Relaxed structures: CoPdO3

The Co and Pd atoms of CoPdO3 were arranged in different patterns on the sites that they share. All patterns used one cell of 20 atoms with 8 of these sites, and the atoms and the lattice relaxed.

CoPdO3 (R-3), relaxed in r2SCAN (VASP):
{"group": "R-3", "cell": {"a": 4.968, "c": 13.859}, "sites": [["Co", "6c", 0, 0, 0.1556], ["O", "18f", 0.0185, 0.3126, 0.7583], ["Pd", "6c", 0, 0, 0.3515]]}

CoPdO3 (R-3), relaxed in PBEsol (VASP):
{"group": "R-3", "cell": {"a": 4.943, "c": 13.813}, "sites": [["Co", "6c", 0, 0, 0.1551], ["O", "18f", 0.0197, 0.3128, 0.7586], ["Pd", "6c", 0, 0, 0.352]]}

CoPdO3 (R3c), R3 order with 100% unlike pairs, relaxed in r2SCAN (VASP):
{"group": "R3c", "cell": {"a": 5.024, "c": 13.561}, "sites": [["Co", "6a", 0, 0, 0.1515], ["O", "18b", 0.0145, 0.3772, 0.9162], ["Pd", "6a", 0, 0, 0.3498]]}

CoPdO3 (R3c), R3 order with 100% unlike pairs, relaxed in PBEsol (VASP):
{"group": "R3c", "cell": {"a": 5.004, "c": 13.448}, "sites": [["Co", "6a", 0, 0, 0.3492], ["O", "18b", 0.044, 0.3473, 0.4171], ["Pd", "6a", 0, 0, 0.1495]]}

CoPdO3 (R3), R3 order with 62% unlike pairs, relaxed in PBEsol (VASP):
{"group": "R3", "cell": {"a": 4.969, "c": 27.351}, "sites": [["Co", "3a", 0, 0, 0.0748], ["Co", "3a", 0, 0, 0.3231], ["Co", "3a", 0, 0, 0.5786], ["Co", "3a", 0, 0, 0.9262], ["O", "9b", 0.0225, 0.6758, 0.2902], ["O", "9b", 0.0391, 0.348, 0.039], ["O", "9b", 0.0428, 0.6682, 0.7884], ["O", "9b", 0.0464, 0.3538, 0.5485], ["Pd", "3a", 0, 0, 0.1783], ["Pd", "3a", 0, 0, 0.4209], ["Pd", "3a", 0, 0, 0.673], ["Pd", "3a", 0, 0, 0.8268]]}
